Computed properties of Au2AsO3F (C2/c)

Au2AsO3F was modelled from Ag2AsO3F (C2/c; itself made from Ag2PO3F by substitution) by replacing Ag by Au.

The DFT code relaxed the cell in PBEsol, with the DFT code's soft PAW datasets, plane waves to 420 eV, Gaussian smearing of 0.1 eV.

Computing times, on virtual CPUs of a shared Intel Xeon (Granite Rapids) server
Method | k-points | One run
PBEsol | 7×7×2 | 2.2 min on 6 CPUs
r2SCAN | 7×7×2 | 4 min on 4 CPUs
One run is the wall time to compute the 28-atom cell from scratch, at fixed geometry with those k-points, plus any analysis of its bands, orbitals and charges, which differs between methods.

An atom moved by 1.8 Å as the cell relaxed, so its bonds may not be those that it was built with. The cell's proportions changed by 50% as it relaxed.

Monoclinic, C2/c (No. 15), with a = 12.058 Å, b = 4.856 Å, c = 17.641 Å, β = 107.7°
O 8f (0.2206, 0.331, 0.1976), 8f (0.3145, 0.273, 0.4090), 8f (0.4961, 0.058, 0.1363)
F 8f (0.0825, 0.275, 0.0388)
As 8f (0.1255, 0.493, 0.1189)
Au 8f (0.1131, 0.047, 0.2643), 4e (0, 0.547, 1/4), 4d (1/4, 3/4, 0)

As has 1 F at 1.71 and 3 O at 1.68 to 1.71 Å.

Property | PBEsol
Formation energy (eV/atom) | −0.671
Volume per atom (Å³) | 17.57

It has no band gap in PBEsol. The machine-learned potential SevenNet-l3i5 has no result, as it relaxes the crystal to another structure.